Relaxed structures: HfNiCuIn

Biaxial strain was applied to HfNiCuIn in the (001) plane. Positive strain is tensile. The atoms and the rest of the lattice relaxed, so that the only stress is the imposed one.

HfNiCuIn (F-43m), relaxed in optB86b-vdW (VASP):
{"group": "F-43m", "cell": {"a": 6.29}, "sites": [["Cu", "4d", 0.25, 0.25, 0.75], ["Hf", "4a", 0, 0, 0], ["In", "4b", 0, 0, 0.5], ["Ni", "4c", 0.25, 0.25, 0.25]]}

HfNiCuIn (F-43m), relaxed in MS0 (VASP):
{"group": "F-43m", "cell": {"a": 6.246}, "sites": [["Cu", "4d", 0.25, 0.25, 0.75], ["Hf", "4a", 0, 0, 0], ["In", "4b", 0, 0, 0.5], ["Ni", "4c", 0.25, 0.25, 0.25]]}

HfNiCuIn (F-43m), relaxed in HSE06 (our DFT code):
{"group": "F-43m", "cell": {"a": 6.306}, "sites": [["Cu", "4c", 0.25, 0.25, 0.25], ["Hf", "4a", 0, 0, 0], ["In", "4b", 0, 0, 0.5], ["Ni", "4d", 0.25, 0.25, 0.75]]}

HfNiCuIn (F-43m), relaxed in HISS+SOC (our DFT code):
{"group": "F-43m", "cell": {"a": 6.282}, "sites": [["Cu", "4d", 0.25, 0.25, 0.75], ["Hf", "4a", 0, 0, 0], ["In", "4b", 0, 0, 0.5], ["Ni", "4c", 0.25, 0.25, 0.25]]}

HfNiCuIn (F-43m), -1% biaxial strain in the (001) plane, relaxed in r2SCAN (our DFT code):
{"group": "I-4m2", "cell": {"a": 4.399, "c": 6.372}, "sites": [["Cu", "2c", 0, 0.5, 0.25], ["Hf", "2a", 0, 0, 0], ["In", "2b", 0, 0, 0.5], ["Ni", "2d", 0, 0.5, 0.75]]}

HfNiCuIn (F-43m), -1% biaxial strain in the (001) plane, relaxed in PBEsol (our DFT code):
{"group": "I-4m2", "cell": {"a": 4.376, "c": 6.342}, "sites": [["Cu", "2c", 0, 0.5, 0.25], ["Hf", "2a", 0, 0, 0], ["In", "2b", 0, 0, 0.5], ["Ni", "2d", 0, 0.5, 0.75]]}

HfNiCuIn (F-43m), -1% biaxial strain in the (001) plane, relaxed in optB86b-vdW (VASP):
{"group": "I-4m2", "cell": {"a": 4.403, "c": 6.381}, "sites": [["Cu", "2c", 0, 0.5, 0.25], ["Hf", "2a", 0, 0, 0], ["In", "2b", 0, 0, 0.5], ["Ni", "2d", 0, 0.5, 0.75]]}

HfNiCuIn (F-43m), -1% biaxial strain in the (001) plane, relaxed in MS0 (VASP):
{"group": "I-4m2", "cell": {"a": 4.372, "c": 6.337}, "sites": [["Cu", "2c", 0, 0.5, 0.25], ["Hf", "2a", 0, 0, 0], ["In", "2b", 0, 0, 0.5], ["Ni", "2d", 0, 0.5, 0.75]]}

HfNiCuIn (F-43m), -2% biaxial strain in the (001) plane, relaxed in r2SCAN (our DFT code):
{"group": "I-4m2", "cell": {"a": 4.355, "c": 6.46}, "sites": [["Cu", "2c", 0, 0.5, 0.25], ["Hf", "2a", 0, 0, 0], ["In", "2b", 0, 0, 0.5], ["Ni", "2d", 0, 0.5, 0.75]]}

HfNiCuIn (F-43m), -2% biaxial strain in the (001) plane, relaxed in PBEsol (our DFT code):
{"group": "I-4m2", "cell": {"a": 4.332, "c": 6.433}, "sites": [["Cu", "2c", 0, 0.5, 0.25], ["Hf", "2a", 0, 0, 0], ["In", "2b", 0, 0, 0.5], ["Ni", "2d", 0, 0.5, 0.75]]}

HfNiCuIn (F-43m), -2% biaxial strain in the (001) plane, relaxed in optB86b-vdW (VASP):
{"group": "I-4m2", "cell": {"a": 4.359, "c": 6.473}, "sites": [["Cu", "2c", 0, 0.5, 0.25], ["Hf", "2a", 0, 0, 0], ["In", "2b", 0, 0, 0.5], ["Ni", "2d", 0, 0.5, 0.75]]}

HfNiCuIn (F-43m), -2% biaxial strain in the (001) plane, relaxed in MS0 (VASP):
{"group": "I-4m2", "cell": {"a": 4.328, "c": 6.423}, "sites": [["Cu", "2c", 0, 0.5, 0.25], ["Hf", "2a", 0, 0, 0], ["In", "2b", 0, 0, 0.5], ["Ni", "2d", 0, 0.5, 0.75]]}

HfNiCuIn (F-43m), -2% biaxial strain in the (001) plane, relaxed in HSE06 (our DFT code):
{"group": "I-4m2", "cell": {"a": 4.37, "c": 6.469}, "sites": [["Cu", "2c", 0, 0.5, 0.25], ["Hf", "2a", 0, 0, 0], ["In", "2b", 0, 0, 0.5], ["Ni", "2d", 0, 0.5, 0.75]]}

HfNiCuIn (F-43m), -2% biaxial strain in the (001) plane, relaxed in HISS+SOC (our DFT code):
{"group": "I-4m2", "cell": {"a": 4.353, "c": 6.44}, "sites": [["Cu", "2c", 0, 0.5, 0.25], ["Hf", "2a", 0, 0, 0], ["In", "2b", 0, 0, 0.5], ["Ni", "2d", 0, 0.5, 0.75]]}

HfNiCuIn (F-43m), -3% biaxial strain in the (001) plane, relaxed in r2SCAN (our DFT code):
{"group": "I-4m2", "cell": {"a": 4.31, "c": 6.554}, "sites": [["Cu", "2c", 0, 0.5, 0.25], ["Hf", "2a", 0, 0, 0], ["In", "2b", 0, 0, 0.5], ["Ni", "2d", 0, 0.5, 0.75]]}

HfNiCuIn (F-43m), -3% biaxial strain in the (001) plane, relaxed in PBEsol (our DFT code):
{"group": "I-4m2", "cell": {"a": 4.288, "c": 6.529}, "sites": [["Cu", "2c", 0, 0.5, 0.25], ["Hf", "2a", 0, 0, 0], ["In", "2b", 0, 0, 0.5], ["Ni", "2d", 0, 0.5, 0.75]]}

HfNiCuIn (F-43m), -3% biaxial strain in the (001) plane, relaxed in optB86b-vdW (VASP):
{"group": "I-4m2", "cell": {"a": 4.314, "c": 6.57}, "sites": [["Cu", "2c", 0, 0.5, 0.25], ["Hf", "2a", 0, 0, 0], ["In", "2b", 0, 0, 0.5], ["Ni", "2d", 0, 0.5, 0.75]]}

HfNiCuIn (F-43m), -3% biaxial strain in the (001) plane, relaxed in MS0 (VASP):
{"group": "I-4m2", "cell": {"a": 4.284, "c": 6.512}, "sites": [["Cu", "2c", 0, 0.5, 0.25], ["Hf", "2a", 0, 0, 0], ["In", "2b", 0, 0, 0.5], ["Ni", "2d", 0, 0.5, 0.75]]}

HfNiCuIn (F-43m), -3% biaxial strain in the (001) plane, relaxed in HSE06 (our DFT code):
{"group": "I-4m2", "cell": {"a": 4.325, "c": 6.566}, "sites": [["Cu", "2c", 0, 0.5, 0.25], ["Hf", "2a", 0, 0, 0], ["In", "2b", 0, 0, 0.5], ["Ni", "2d", 0, 0.5, 0.75]]}

HfNiCuIn (F-43m), -3% biaxial strain in the (001) plane, relaxed in HISS+SOC (our DFT code):
{"group": "I-4m2", "cell": {"a": 4.309, "c": 6.534}, "sites": [["Cu", "2c", 0, 0.5, 0.25], ["Hf", "2a", 0, 0, 0], ["In", "2b", 0, 0, 0.5], ["Ni", "2d", 0, 0.5, 0.75]]}

HfNiCuIn (F-43m), -3% biaxial strain in the (001) plane, other dimensions held, relaxed in r2SCAN (our DFT code):
{"group": "I-4m2", "cell": {"a": 4.31, "c": 6.284}, "sites": [["Cu", "2c", 0, 0.5, 0.25], ["Hf", "2a", 0, 0, 0], ["In", "2b", 0, 0, 0.5], ["Ni", "2d", 0, 0.5, 0.75]]}

HfNiCuIn (F-43m), -3% biaxial strain in the (001) plane, other dimensions held, relaxed in PBEsol (our DFT code):
{"group": "I-4m2", "cell": {"a": 4.288, "c": 6.252}, "sites": [["Cu", "2c", 0, 0.5, 0.25], ["Hf", "2a", 0, 0, 0], ["In", "2b", 0, 0, 0.5], ["Ni", "2d", 0, 0.5, 0.75]]}

HfNiCuIn (F-43m), -3% biaxial strain in the (001) plane, other dimensions held, relaxed in optB86b-vdW (VASP):
{"group": "I-4m2", "cell": {"a": 4.314, "c": 6.29}, "sites": [["Cu", "2c", 0, 0.5, 0.25], ["Hf", "2a", 0, 0, 0], ["In", "2b", 0, 0, 0.5], ["Ni", "2d", 0, 0.5, 0.75]]}

HfNiCuIn (F-43m), -3% biaxial strain in the (001) plane, other dimensions held, relaxed in MS0 (VASP):
{"group": "I-4m2", "cell": {"a": 4.284, "c": 6.246}, "sites": [["Cu", "2c", 0, 0.5, 0.25], ["Hf", "2a", 0, 0, 0], ["In", "2b", 0, 0, 0.5], ["Ni", "2d", 0, 0.5, 0.75]]}

HfNiCuIn (F-43m), -3% biaxial strain in the (001) plane, other dimensions held, relaxed in HSE06 (our DFT code):
{"group": "I-4m2", "cell": {"a": 4.325, "c": 6.306}, "sites": [["Cu", "2c", 0, 0.5, 0.25], ["Hf", "2a", 0, 0, 0], ["In", "2b", 0, 0, 0.5], ["Ni", "2d", 0, 0.5, 0.75]]}

HfNiCuIn (F-43m), -3% biaxial strain in the (001) plane, other dimensions held, relaxed in HISS+SOC (our DFT code):
{"group": "I-4m2", "cell": {"a": 4.309, "c": 6.282}, "sites": [["Cu", "2c", 0, 0.5, 0.25], ["Hf", "2a", 0, 0, 0], ["In", "2b", 0, 0, 0.5], ["Ni", "2d", 0, 0.5, 0.75]]}
